Relaxed structures from a DFT study of Cu on Li's site in LiNbO3 (R3c)

They can include metastable forms and reference structures, such as a clean host or a free molecule. Learned potentials proposed many of the starting structures, and made any amorphous part.

A periodic cell (CuLi15Nb16O48), relaxed in r2SCAN:
80
Lattice="-5.1376 -8.8986 0 -10.2753 0 0 -5.1376 -2.9662 -9.2559" pbc="T T T"
Li -17.97 -7.401 -9.251
Li -15.43 -11.853 -9.242
Li -12.837 -7.426 -9.242
Nb -17.984 -10.367 -8.532
Nb -12.843 -10.388 -8.533
Nb -15.397 -5.928 -8.527
Nb -10.268 -5.927 -8.539
O -14.527 -10.56 -7.664
O -17.283 -8.836 -7.658
O -12.153 -8.846 -7.663
O -14.419 -7.31 -7.662
O -9.281 -7.293 -7.661
O -11.951 -6.12 -7.665
O -6.812 -6.109 -7.667
O -9.589 -4.393 -7.656
O -11.854 -2.845 -7.666
O -9.357 -10.529 -7.613
O -14.704 -4.43 -7.606
O -6.751 -2.844 -7.613
Li -15.406 -8.901 -6.931
Li -10.273 -8.891 -6.923
Li -7.707 -4.459 -6.917
Li -12.833 -4.446 -6.929
Nb -12.845 -7.415 -6.234
Nb -7.699 -7.412 -6.234
Nb -10.277 -2.955 -6.235
Nb -5.138 -2.962 -6.249
O -16.104 -10.319 -5.356
O -13.839 -8.785 -5.359
O -8.39 -5.867 -5.356
O -11.272 -4.332 -5.357
O -10.953 -10.323 -5.346
O -8.692 -8.769 -5.348
O -16.303 -7.585 -5.346
O -11.167 -7.593 -5.347
O -13.528 -5.885 -5.346
O -6.135 -4.321 -5.346
O -13.743 -3.147 -5.337
O -8.612 -3.138 -5.339
Li -12.834 -10.378 -4.636
Li -7.712 -10.381 -4.642
Li -10.271 -5.927 -4.606
Li -5.137 -5.913 -4.64
Nb -15.406 -8.894 -3.925
Nb -10.277 -8.889 -3.927
Nb -7.706 -4.45 -3.925
Nb -12.827 -4.444 -3.929
O -11.949 -9.082 -3.048
O -6.818 -9.075 -3.05
O -14.716 -7.359 -3.038
O -9.59 -7.36 -3.036
O -11.852 -5.811 -3.038
O -6.713 -5.807 -3.046
O -9.381 -4.635 -3.042
O -4.246 -4.628 -3.043
O -12.16 -2.912 -3.04
O -7.014 -2.908 -3.034
O -9.286 -1.368 -3.043
O -4.149 -1.367 -3.037
Li -12.821 -7.422 -2.312
Li -7.709 -7.397 -2.307
Li -10.283 -2.978 -2.288
Li -5.13 -2.967 -2.319
Nb -10.275 -5.929 -1.592
Nb -5.118 -5.885 -1.627
Nb -7.682 -1.512 -1.622
Nb -2.609 -1.479 -1.628
O -6.173 -7.249 -0.755
O -13.483 -8.828 -0.748
O -8.393 -8.844 -0.716
O -11.268 -7.294 -0.723
O -13.742 -6.1 -0.705
O -8.608 -6.109 -0.711
O -10.96 -4.395 -0.72
O -5.826 -4.378 -0.725
O -8.697 -2.847 -0.719
O -3.57 -2.85 -0.726
O -11.181 -1.723 -0.746
O -6.026 -1.655 -0.711
Cu -15.432 -8.899 -0.606

A periodic cell (CuLi15Nb16O48, charge +2, atomic moments summing to 1.9 μB), relaxed in r2SCAN:
80
Lattice="-5.1376 -8.8986 0 -10.2753 0 0 -5.1376 -2.9662 -9.2559" pbc="T T T"
Li -7.756 -7.405 -9.253
Li -12.809 -7.385 -9.248
Cu -5.135 -2.964 -9.072
Nb -17.879 -10.363 -8.582
Nb -12.901 -10.305 -8.579
Nb -15.444 -6.021 -8.579
Nb -10.274 -5.928 -8.541
O -9.412 -10.616 -7.755
O -14.758 -4.334 -7.753
O -14.501 -10.558 -7.657
O -17.303 -8.856 -7.652
O -12.164 -8.828 -7.674
O -14.433 -7.28 -7.65
O -9.276 -7.294 -7.674
O -11.958 -6.118 -7.677
O -6.821 -6.12 -7.676
O -9.594 -4.38 -7.676
O -11.841 -2.845 -7.669
O -6.65 -2.845 -7.75
Li -10.275 -8.899 -6.988
Li -12.838 -4.447 -6.975
Li -7.708 -4.447 -6.982
Li -15.409 -8.903 -6.849
Nb -12.83 -7.393 -6.214
Nb -7.729 -7.414 -6.214
Nb -10.266 -2.984 -6.213
Nb -5.135 -2.963 -6.158
O -16.079 -10.328 -5.364
O -10.982 -10.322 -5.354
O -13.84 -8.759 -5.364
O -8.721 -8.791 -5.366
O -16.32 -7.604 -5.359
O -13.527 -5.845 -5.365
O -8.577 -3.156 -5.362
O -11.167 -7.586 -5.335
O -8.393 -5.87 -5.341
O -6.109 -4.351 -5.345
O -11.263 -4.336 -5.339
O -13.722 -3.116 -5.349
Li -10.272 -5.929 -4.66
Li -12.878 -10.372 -4.631
Li -17.955 -10.35 -4.636
Li -15.39 -5.968 -4.632
Nb -15.411 -8.894 -3.921
Nb -10.29 -8.892 -3.917
Nb -7.697 -4.466 -3.919
Nb -12.83 -4.432 -3.917
O -6.821 -9.086 -3.062
O -14.731 -7.343 -3.059
O -9.276 -1.363 -3.055
O -11.955 -9.071 -3.024
O -9.595 -7.354 -3.027
O -11.851 -5.805 -3.022
O -6.726 -5.816 -3.01
O -9.383 -4.636 -3.03
O -4.237 -4.628 -3.034
O -12.149 -2.908 -3.017
O -7.027 -2.914 -3.035
O -4.152 -1.353 -3.029
Li -12.871 -7.419 -2.352
Li -7.698 -7.445 -2.353
Li -10.257 -2.949 -2.37
Li -5.139 -2.962 -2.296
Nb -10.272 -5.928 -1.661
Nb -5.104 -5.91 -1.626
Nb -7.709 -1.523 -1.628
Nb -2.599 -1.46 -1.628
O -13.628 -8.867 -0.709
O -8.386 -8.82 -0.743
O -6.049 -7.369 -0.707
O -11.273 -7.31 -0.74
O -13.725 -6.116 -0.734
O -8.586 -6.107 -0.733
O -10.966 -4.378 -0.737
O -5.808 -4.403 -0.725
O -8.712 -2.852 -0.738
O -3.557 -2.824 -0.727
O -6.051 -1.665 -0.723
O -11.144 -1.555 -0.701
Li -5.117 -0.043 -0.001

A periodic cell (CuLi15Nb16O48, charge +4), relaxed in r2SCAN:
80
Lattice="-5.1376 -8.8986 0 -10.2753 0 0 -5.1376 -2.9662 -9.2559" pbc="T T T"
Li -7.799 -7.406 -9.242
Li -12.79 -7.334 -9.245
Li -10.236 -3.048 -9.245
Cu -5.136 -2.962 -9.011
Nb -17.809 -10.374 -8.621
Nb -12.924 -10.232 -8.618
Nb -15.496 -6.077 -8.613
Nb -10.272 -5.932 -8.531
O -9.443 -10.663 -7.801
O -14.786 -4.28 -7.796
O -6.59 -2.844 -7.797
O -12.167 -8.816 -7.66
O -9.275 -7.301 -7.672
O -11.961 -6.123 -7.676
O -6.838 -6.125 -7.668
O -9.593 -4.383 -7.672
O -11.821 -2.849 -7.671
O -14.462 -10.572 -7.646
O -17.331 -8.881 -7.641
O -14.445 -7.243 -7.637
Li -10.298 -8.87 -6.989
Li -7.726 -4.481 -6.997
Li -12.797 -4.446 -6.995
Li -15.413 -8.9 -6.811
Nb -12.838 -7.371 -6.201
Nb -7.745 -7.429 -6.201
Nb -10.246 -2.989 -6.205
Nb -5.132 -2.966 -6.102
O -16.061 -10.334 -5.368
O -8.752 -8.807 -5.368
O -13.849 -8.742 -5.368
O -16.334 -7.623 -5.362
O -13.529 -5.814 -5.366
O -8.549 -3.175 -5.367
O -11.005 -10.325 -5.344
O -11.176 -7.584 -5.31
O -8.392 -5.88 -5.318
O -6.086 -4.372 -5.329
O -11.26 -4.333 -5.325
O -13.709 -3.086 -5.337
Li -10.274 -5.929 -4.708
Li -12.917 -10.371 -4.648
Li -17.932 -10.317 -4.648
Li -15.38 -6.003 -4.642
Nb -15.408 -8.897 -3.924
Nb -10.321 -8.889 -3.915
Nb -7.685 -4.49 -3.922
Nb -12.81 -4.405 -3.92
O -6.825 -9.102 -3.074
O -14.739 -7.337 -3.068
O -9.263 -1.366 -3.068
O -11.968 -9.06 -2.993
O -9.597 -7.357 -3.015
O -11.844 -5.796 -3.017
O -6.726 -5.829 -2.983
O -9.373 -4.638 -3.015
O -4.222 -4.625 -3.017
O -12.135 -2.903 -2.988
O -7.026 -2.924 -3.019
O -4.165 -1.346 -3.009
Li -7.686 -7.466 -2.402
Li -12.889 -7.399 -2.407
Li -10.24 -2.93 -2.403
Li -5.137 -2.964 -2.279
Nb -10.27 -5.93 -1.719
Nb -5.063 -5.887 -1.654
Nb -7.711 -1.57 -1.651
Nb -2.641 -1.434 -1.651
O -13.717 -8.883 -0.665
O -8.373 -8.797 -0.748
O -5.999 -7.436 -0.671
O -11.261 -7.325 -0.747
O -13.711 -6.142 -0.743
O -8.574 -6.083 -0.737
O -10.989 -4.378 -0.74
O -5.793 -4.423 -0.716
O -8.742 -2.85 -0.742
O -3.552 -2.805 -0.719
O -6.076 -1.674 -0.711
O -11.114 -1.472 -0.657

A periodic cell (CuLi15Nb16O48, charge -2), relaxed in r2SCAN:
80
Lattice="-5.1376 -8.8986 0 -10.2753 0 0 -5.1376 -2.9662 -9.2559" pbc="T T T"
Li -15.404 -11.85 -9.247
Li -17.957 -7.397 -9.244
Li -12.823 -7.436 -9.244
Nb -17.999 -10.402 -8.552
Nb -12.82 -10.445 -8.572
Nb -10.256 -5.979 -8.587
Nb -15.391 -5.946 -8.549
O -14.537 -10.544 -7.646
O -9.372 -10.509 -7.574
O -17.305 -8.853 -7.62
O -12.186 -8.867 -7.605
O -14.432 -7.318 -7.647
O -9.283 -7.318 -7.646
O -11.956 -6.096 -7.636
O -6.821 -6.097 -7.64
O -9.625 -4.414 -7.599
O -11.879 -2.857 -7.65
O -6.769 -2.869 -7.565
O -14.736 -4.445 -7.55
Li -15.411 -8.916 -6.942
Li -10.291 -8.905 -6.917
Li -12.836 -4.466 -6.922
Li -7.723 -4.481 -6.923
Nb -12.802 -7.417 -6.284
Nb -7.681 -7.421 -6.258
Nb -10.232 -2.959 -6.289
Nb -5.119 -2.967 -6.263
O -16.112 -10.313 -5.338
O -10.965 -10.319 -5.308
O -13.826 -8.733 -5.287
O -8.683 -8.748 -5.29
O -16.299 -7.571 -5.344
O -11.146 -7.586 -5.338
O -13.533 -5.878 -5.327
O -8.403 -5.871 -5.33
O -11.264 -4.281 -5.288
O -6.125 -4.294 -5.273
O -13.739 -3.131 -5.326
O -8.599 -3.133 -5.322
Li -12.83 -10.373 -4.641
Li -15.394 -5.926 -4.646
Li -10.26 -5.921 -4.605
Li -12.83 -1.491 -4.642
Nb -15.394 -8.946 -3.978
Nb -12.81 -4.491 -3.979
Nb -10.273 -8.909 -3.943
Nb -7.706 -4.483 -3.947
O -11.954 -9.062 -3.011
O -6.822 -9.052 -3.018
O -14.758 -7.378 -2.984
O -9.603 -7.367 -2.992
O -11.859 -5.834 -3.018
O -6.732 -5.822 -3.025
O -9.393 -4.615 -3.006
O -4.252 -4.601 -3.02
O -12.196 -2.927 -2.988
O -7.036 -2.926 -2.981
O -9.288 -1.387 -3.023
O -4.165 -1.372 -3.013
Li -12.833 -7.434 -2.309
Li -7.713 -7.41 -2.3
Li -10.302 -2.993 -2.311
Li -5.133 -2.979 -2.313
Nb -5.07 -5.885 -1.687
Nb -2.562 -1.484 -1.675
Nb -10.261 -5.932 -1.606
Nb -7.657 -1.518 -1.645
Cu -15.465 -8.853 -0.661
O -13.51 -8.831 -0.719
O -8.401 -8.837 -0.693
O -11.267 -7.272 -0.67
O -6.178 -7.186 -0.682
O -13.726 -6.096 -0.696
O -8.615 -6.092 -0.693
O -10.971 -4.393 -0.693
O -5.831 -4.369 -0.705
O -11.151 -1.712 -0.736
O -6.015 -1.637 -0.706
O -8.681 -2.811 -0.648
O -3.551 -2.797 -0.648

A periodic cell (CuLi15Nb16O48, charge -1, atomic moments summing to 0.9 μB), relaxed in r2SCAN:
80
Lattice="-5.1376 -8.8986 0 -10.2753 0 0 -5.1376 -2.9662 -9.2559" pbc="T T T"
Li -15.406 -11.86 -9.247
Li -17.962 -7.391 -9.244
Li -12.828 -7.447 -9.247
Nb -12.823 -10.433 -8.575
Nb -10.26 -5.972 -8.587
Nb -17.997 -10.371 -8.53
Nb -15.395 -5.922 -8.526
O -14.536 -10.546 -7.66
O -17.286 -8.84 -7.658
O -14.43 -7.308 -7.661
O -9.278 -7.313 -7.657
O -11.956 -6.1 -7.651
O -6.815 -6.111 -7.67
O -11.873 -2.844 -7.664
O -9.369 -10.527 -7.609
O -12.184 -8.86 -7.629
O -14.706 -4.431 -7.596
O -9.625 -4.408 -7.625
O -6.759 -2.866 -7.586
Li -15.4 -8.907 -6.947
Li -10.288 -8.904 -6.925
Li -12.82 -4.456 -6.923
Li -7.723 -4.477 -6.93
Nb -12.805 -7.413 -6.281
Nb -10.233 -2.954 -6.29
Nb -7.707 -7.417 -6.231
Nb -5.146 -2.968 -6.24
O -16.309 -7.578 -5.356
O -8.394 -5.868 -5.356
O -16.108 -10.316 -5.35
O -10.957 -10.322 -5.337
O -8.685 -8.779 -5.337
O -13.834 -8.738 -5.318
O -11.146 -7.59 -5.348
O -13.529 -5.879 -5.341
O -11.27 -4.284 -5.318
O -6.124 -4.334 -5.329
O -13.75 -3.136 -5.339
O -8.594 -3.137 -5.338
Li -12.833 -10.364 -4.64
Li -15.398 -5.938 -4.642
Li -10.267 -5.916 -4.615
Li -12.832 -1.499 -4.637
Nb -15.397 -8.938 -3.978
Nb -12.812 -4.481 -3.981
Nb -10.275 -8.884 -3.921
Nb -7.707 -4.447 -3.922
O -11.95 -9.075 -3.042
O -6.823 -9.057 -3.037
O -14.759 -7.372 -3.011
O -9.583 -7.357 -3.031
O -11.851 -5.827 -3.036
O -6.73 -5.804 -3.041
O -9.385 -4.631 -3.039
O -4.251 -4.602 -3.036
O -12.194 -2.921 -3.01
O -7.009 -2.907 -3.028
O -9.28 -1.385 -3.042
O -4.162 -1.361 -3.029
Li -12.834 -7.431 -2.315
Li -7.697 -7.396 -2.298
Li -10.296 -2.996 -2.315
Li -5.122 -2.966 -2.315
Nb -5.068 -5.878 -1.688
Nb -2.563 -1.479 -1.672
Nb -10.286 -5.933 -1.589
Nb -7.688 -1.514 -1.618
Cu -15.472 -8.845 -0.652
O -13.506 -8.833 -0.746
O -8.398 -8.837 -0.707
O -11.27 -7.305 -0.718
O -6.189 -7.185 -0.716
O -13.721 -6.101 -0.712
O -8.627 -6.098 -0.705
O -10.965 -4.392 -0.72
O -5.827 -4.369 -0.716
O -8.687 -2.853 -0.707
O -3.561 -2.801 -0.68
O -11.15 -1.713 -0.743
O -6.032 -1.642 -0.715

A periodic cell (CuLi15Nb16O48, charge +1, atomic moments summing to 1 μB), relaxed in r2SCAN:
80
Lattice="-5.1376 -8.8986 0 -10.2753 0 0 -5.1376 -2.9662 -9.2559" pbc="T T T"
Li -12.816 -7.406 -9.254
Li -7.724 -7.398 -9.252
Cu -5.134 -2.95 -9.156
Nb -17.905 -10.367 -8.592
Nb -12.879 -10.337 -8.572
Nb -15.391 -5.982 -8.527
Nb -10.275 -5.933 -8.549
O -9.416 -10.641 -7.779
O -6.658 -2.858 -7.76
O -14.517 -10.559 -7.675
O -17.309 -8.862 -7.657
O -12.148 -8.849 -7.67
O -14.42 -7.341 -7.667
O -9.283 -7.298 -7.679
O -11.954 -6.126 -7.678
O -6.817 -6.133 -7.688
O -9.594 -4.383 -7.68
O -11.851 -2.85 -7.678
O -14.702 -4.485 -7.58
Li -10.264 -8.916 -6.97
Li -7.699 -4.445 -6.985
Li -15.412 -8.912 -6.882
Li -12.817 -4.464 -6.933
Nb -12.835 -7.409 -6.224
Nb -7.717 -7.404 -6.23
Nb -10.276 -2.971 -6.234
Nb -5.122 -2.97 -6.202
O -16.089 -10.321 -5.371
O -10.958 -10.327 -5.367
O -13.835 -8.775 -5.359
O -8.709 -8.783 -5.373
O -16.315 -7.595 -5.362
O -13.515 -5.871 -5.352
O -8.404 -5.866 -5.361
O -11.27 -4.33 -5.356
O -6.139 -4.328 -5.364
O -8.591 -3.139 -5.372
O -11.165 -7.595 -5.345
O -13.722 -3.111 -5.344
Li -17.962 -10.351 -4.626
Li -12.853 -10.373 -4.633
Li -15.406 -5.937 -4.642
Li -10.283 -5.93 -4.642
Nb -15.405 -8.893 -3.925
Nb -10.272 -8.89 -3.922
Nb -12.832 -4.429 -3.921
Nb -7.712 -4.448 -3.94
O -6.812 -9.08 -3.057
O -14.731 -7.342 -3.057
O -6.721 -5.796 -3.064
O -4.248 -4.603 -3.064
O -9.284 -1.365 -3.053
O -11.949 -9.083 -3.039
O -9.593 -7.357 -3.037
O -11.862 -5.81 -3.039
O -9.396 -4.636 -3.044
O -12.141 -2.908 -3.019
O -7.033 -2.907 -3.042
O -4.137 -1.352 -3.035
Li -12.859 -7.416 -2.351
Li -7.689 -7.412 -2.33
Li -10.259 -2.957 -2.323
Li -5.137 -2.953 -2.311
Nb -10.284 -5.908 -1.639
Nb -5.124 -5.892 -1.639
Nb -7.702 -1.514 -1.629
Nb -2.575 -1.468 -1.617
O -11.292 -7.312 -0.752
O -6.176 -7.228 -0.786
O -13.61 -8.873 -0.734
O -8.389 -8.828 -0.744
O -13.745 -6.114 -0.729
O -8.626 -6.1 -0.713
O -10.971 -4.382 -0.743
O -5.81 -4.356 -0.75
O -8.71 -2.854 -0.732
O -3.545 -2.825 -0.723
O -6.044 -1.651 -0.727
O -11.135 -1.574 -0.7
Li -5.123 -0.021 -0.01

A periodic cell (CuLi15Nb16O48, charge +3, atomic moments summing to 0.9 μB), relaxed in r2SCAN:
80
Lattice="-5.1376 -8.8986 0 -10.2753 0 0 -5.1376 -2.9662 -9.2559" pbc="T T T"
Li -12.8 -7.356 -9.253
Li -7.781 -7.41 -9.247
Li -10.242 -3.036 -9.249
Cu -5.144 -2.966 -9.033
Nb -17.822 -10.382 -8.631
Nb -12.918 -10.286 -8.568
Nb -15.478 -6.053 -8.615
Nb -10.276 -5.927 -8.537
O -9.452 -10.671 -7.822
O -14.795 -4.281 -7.804
O -12.174 -8.818 -7.665
O -9.278 -7.296 -7.675
O -11.964 -6.117 -7.679
O -6.83 -6.123 -7.676
O -9.597 -4.38 -7.671
O -11.834 -2.853 -7.667
O -6.687 -2.835 -7.694
O -14.507 -10.554 -7.649
O -17.339 -8.877 -7.649
O -14.445 -7.245 -7.643
Li -10.288 -8.886 -7.004
Li -7.728 -4.468 -6.983
Li -12.829 -4.442 -6.993
Li -15.423 -8.894 -6.824
Nb -12.835 -7.378 -6.206
Nb -7.739 -7.42 -6.21
Nb -10.257 -2.988 -6.204
Nb -5.149 -2.965 -6.127
O -16.073 -10.332 -5.362
O -8.74 -8.802 -5.375
O -13.846 -8.747 -5.368
O -16.329 -7.617 -5.365
O -13.53 -5.828 -5.363
O -8.569 -3.169 -5.356
O -10.99 -10.32 -5.347
O -11.171 -7.578 -5.322
O -8.392 -5.878 -5.328
O -6.09 -4.375 -5.329
O -11.265 -4.332 -5.326
O -13.725 -3.102 -5.346
Li -10.271 -5.925 -4.687
Li -12.899 -10.372 -4.64
Li -17.945 -10.331 -4.649
Li -15.383 -5.996 -4.634
Nb -15.408 -8.9 -3.923
Nb -10.301 -8.885 -3.923
Nb -7.675 -4.476 -3.917
Nb -12.819 -4.418 -3.911
O -6.824 -9.092 -3.069
O -14.736 -7.344 -3.064
O -9.262 -1.366 -3.067
O -11.952 -9.07 -3.024
O -9.594 -7.351 -3.021
O -11.845 -5.796 -3.017
O -6.727 -5.833 -2.985
O -9.372 -4.637 -3.019
O -4.227 -4.632 -3.014
O -12.139 -2.903 -2.995
O -7.015 -2.927 -3.034
O -4.152 -1.343 -3.013
Li -7.696 -7.459 -2.379
Li -12.871 -7.409 -2.397
Li -10.234 -2.937 -2.397
Li -5.134 -2.966 -2.284
Nb -10.245 -5.92 -1.694
Nb -5.081 -5.909 -1.637
Nb -7.704 -1.532 -1.636
Nb -2.627 -1.44 -1.642
O -13.6 -8.87 -0.714
O -8.381 -8.807 -0.739
O -6.007 -7.431 -0.662
O -11.246 -7.31 -0.738
O -13.717 -6.13 -0.742
O -8.574 -6.1 -0.732
O -10.982 -4.367 -0.745
O -5.798 -4.426 -0.714
O -8.727 -2.846 -0.745
O -3.545 -2.812 -0.72
O -6.047 -1.681 -0.726
O -11.123 -1.471 -0.666

A periodic cell (CuLi15Nb16O48), relaxed in r2SCAN:
80
Lattice="-5.1376 -8.8986 0 -10.2753 0 0 -5.1376 -2.9662 -9.2559" pbc="T T T"
Li -15.431 -11.857 -9.238
Li -12.837 -7.43 -9.235
Li -7.708 -7.397 -9.223
Nb -17.979 -10.37 -8.525
Nb -12.853 -10.396 -8.529
Nb -15.394 -5.944 -8.522
Nb -10.27 -5.937 -8.534
O -14.531 -10.571 -7.659
O -12.157 -8.864 -7.651
O -14.422 -7.325 -7.657
O -9.277 -7.302 -7.658
O -11.953 -6.14 -7.661
O -6.812 -6.123 -7.657
O -11.858 -2.85 -7.657
O -9.372 -10.551 -7.625
O -17.287 -8.847 -7.645
O -14.705 -4.444 -7.592
O -9.592 -4.402 -7.645
O -6.734 -2.865 -7.632
Li -15.405 -8.918 -6.912
Li -10.276 -8.9 -6.911
Li -12.835 -4.454 -6.888
Li -7.704 -4.47 -6.916
Nb -12.846 -7.421 -6.226
Nb -7.707 -7.412 -6.22
Nb -10.281 -2.969 -6.228
Nb -5.137 -2.968 -6.23
O -11.278 -4.341 -5.35
O -16.101 -10.329 -5.35
O -10.961 -10.331 -5.34
O -13.844 -8.789 -5.347
O -8.701 -8.779 -5.343
O -16.313 -7.593 -5.331
O -11.173 -7.604 -5.338
O -13.53 -5.886 -5.348
O -8.4 -5.876 -5.345
O -6.144 -4.329 -5.34
O -13.742 -3.148 -5.328
O -8.613 -3.144 -5.33
Li -10.278 -5.934 -4.595
Li -5.145 -5.923 -4.623
Li -12.843 -1.489 -4.621
Li -7.711 -1.482 -4.603
Nb -15.406 -8.901 -3.912
Nb -10.275 -8.898 -3.918
Nb -12.833 -4.454 -3.915
Nb -7.709 -4.453 -3.913
O -11.951 -9.094 -3.035
O -6.817 -9.103 -3.04
O -14.727 -7.369 -3.023
O -9.594 -7.367 -3.028
O -11.857 -5.824 -3.033
O -6.723 -5.816 -3.04
O -9.39 -4.639 -3.029
O -4.254 -4.637 -3.044
O -12.157 -2.93 -3.025
O -7.017 -2.92 -3.023
O -9.284 -1.375 -3.035
O -4.153 -1.377 -3.033
Li -12.806 -7.438 -2.293
Li -7.721 -7.38 -2.303
Li -10.269 -2.992 -2.308
Li -5.134 -2.967 -2.3
Nb -10.284 -5.931 -1.59
Nb -5.123 -5.9 -1.617
Nb -7.695 -1.507 -1.604
Nb -2.599 -1.485 -1.615
O -6.179 -7.254 -0.752
O -13.509 -8.847 -0.73
O -8.402 -8.85 -0.709
O -11.286 -7.306 -0.725
O -13.747 -6.109 -0.693
O -8.617 -6.119 -0.703
O -10.971 -4.409 -0.708
O -5.832 -4.385 -0.719
O -8.711 -2.859 -0.714
O -3.58 -2.86 -0.721
O -11.192 -1.716 -0.718
O -6.031 -1.661 -0.699
Cu -15.457 -8.894 -0.306

A periodic cell (CuLi15Nb16O48, charge -1, atomic moments summing to 0.9 μB), relaxed in r2SCAN:
80
Lattice="-5.1376 -8.8986 0 -10.2753 0 0 -5.1376 -2.9662 -9.2559" pbc="T T T"
Nb -17.964 -10.398 -8.602
Nb -15.386 -5.965 -8.601
Nb -10.272 -5.918 -8.555
Nb -12.858 -10.372 -8.546
O -14.545 -10.546 -7.68
O -12.154 -8.84 -7.67
O -14.416 -7.321 -7.676
O -9.302 -7.288 -7.677
O -11.957 -6.111 -7.681
O -6.824 -6.097 -7.673
O -9.588 -4.385 -7.666
O -11.856 -2.858 -7.679
O -9.38 -10.526 -7.645
O -17.322 -8.85 -7.642
O -14.744 -4.446 -7.579
O -6.774 -2.835 -7.629
Li -15.426 -8.906 -6.948
Li -10.263 -8.891 -6.95
Li -12.845 -4.464 -6.944
Li -7.701 -4.456 -6.945
Nb -7.664 -7.397 -6.301
Nb -5.094 -2.955 -6.315
Nb -12.858 -7.409 -6.243
Nb -10.291 -2.955 -6.243
O -16.114 -10.314 -5.367
O -10.961 -10.308 -5.357
O -13.838 -8.784 -5.362
O -16.292 -7.58 -5.36
O -11.186 -7.568 -5.36
O -13.538 -5.872 -5.364
O -8.408 -5.858 -5.369
O -11.276 -4.333 -5.365
O -8.629 -3.116 -5.356
O -8.704 -8.718 -5.33
O -6.147 -4.266 -5.327
O -13.727 -3.128 -5.346
Li -12.824 -10.387 -4.655
Li -5.139 -5.892 -4.659
Li -7.711 -10.346 -4.647
Li -10.267 -5.938 -4.637
Nb -10.264 -8.924 -3.996
Nb -7.692 -4.49 -3.998
Nb -15.41 -8.885 -3.93
Nb -12.836 -4.428 -3.938
O -11.962 -9.069 -3.06
O -6.824 -9.074 -3.057
O -6.716 -5.826 -3.065
O -9.397 -4.616 -3.051
O -4.257 -4.617 -3.062
O -9.307 -1.362 -3.051
O -4.146 -1.376 -3.052
O -14.718 -7.357 -3.04
O -9.631 -7.368 -3.018
O -11.882 -5.803 -3.049
O -12.152 -2.909 -3.038
O -7.051 -2.927 -3.017
Li -12.804 -7.435 -2.335
Li -7.721 -7.406 -2.323
Li -10.256 -2.983 -2.322
Li -5.152 -2.973 -2.338
Nb -10.24 -5.913 -1.671
Nb -7.641 -1.498 -1.691
Nb -5.136 -5.888 -1.641
Nb -2.611 -1.475 -1.632
O -13.486 -8.824 -0.756
O -6.186 -7.245 -0.765
O -8.408 -8.83 -0.73
O -11.284 -7.236 -0.706
O -13.763 -6.083 -0.717
O -8.603 -6.095 -0.722
O -10.968 -4.376 -0.734
O -5.835 -4.368 -0.741
O -3.565 -2.852 -0.73
O -8.708 -2.785 -0.701
O -11.205 -1.671 -0.735
O -6.003 -1.65 -0.733
Cu -15.423 -8.868 -0.387
Li -10.285 -8.862 -0.012
Li -12.825 -4.442 -0.015
Li -7.703 -4.431 -0.002
